Relaxed structures: In4Ga2As3Sb3

In In4Ga2As3Sb3, every Ga atom was replaced by B or Al. Each began in the structure of In4Ga2As3Sb3, and the atoms and the lattice relaxed within its symmetry.

In4B2As3Sb3 (C2), relaxed in PBEsol (GPAW):
{"group": "C2", "cell": {"a": 17.116, "b": 5.971, "c": 5.785, "beta": 91.52}, "sites": [["As", "2a", 0, 0.2837, 0], ["As", "4c", 0.1496, 0.303, 0.442], ["B", "4c", 0.0717, 0.1042, 0.2395], ["In", "4c", 0.0832, 0.5668, 0.7529], ["In", "4c", 0.2408, 0.068, 0.7196], ["Sb", "2b", 0, 0.8992, 0.5], ["Sb", "4c", 0.1566, 0.8666, 0.064]]}

In4Al2As3Sb3 (C2), relaxed in PBEsol (GPAW):
{"group": "C2", "cell": {"a": 18.399, "b": 6.167, "c": 6.157, "beta": 90.46}, "sites": [["Al", "4c", 0.0808, 0.1029, 0.2437], ["As", "2a", 0, 0.3157, 0], ["As", "4c", 0.1605, 0.3252, 0.4848], ["In", "4c", 0.0827, 0.5656, 0.7551], ["In", "4c", 0.2476, 0.0796, 0.7217], ["Sb", "2b", 0, 0.853, 0.5], ["Sb", "4c", 0.1655, 0.8423, 0.0158]]}

In4Al2As3Sb3 (C2), held on the lattice of In4Ga2As3Sb3, relaxed in r2SCAN (VASP):
{"group": "C2", "cell": {"a": 18.471, "b": 6.208, "c": 6.184, "beta": 90.44}, "sites": [["Al", "4c", 0.0807, 0.1041, 0.2435], ["As", "2a", 0, 0.3141, 0], ["As", "4c", 0.1602, 0.3242, 0.4835], ["In", "4c", 0.0825, 0.565, 0.7548], ["In", "4c", 0.2476, 0.0798, 0.7215], ["Sb", "2b", 0, 0.8542, 0.5], ["Sb", "4c", 0.1651, 0.8429, 0.0163]]}

In4Al2As3Sb3 (C2), held on the lattice of In4Ga2As3Sb3, relaxed in PBEsol (GPAW):
{"group": "C2", "cell": {"a": 18.371, "b": 6.179, "c": 6.158, "beta": 90.29}, "sites": [["Al", "4c", 0.0809, 0.1031, 0.2437], ["As", "2a", 0, 0.3154, 0], ["As", "4c", 0.1605, 0.3251, 0.4847], ["In", "4c", 0.0826, 0.5658, 0.7551], ["In", "4c", 0.2476, 0.08, 0.7217], ["Sb", "2b", 0, 0.8528, 0.5], ["Sb", "4c", 0.1655, 0.842, 0.0157]]}
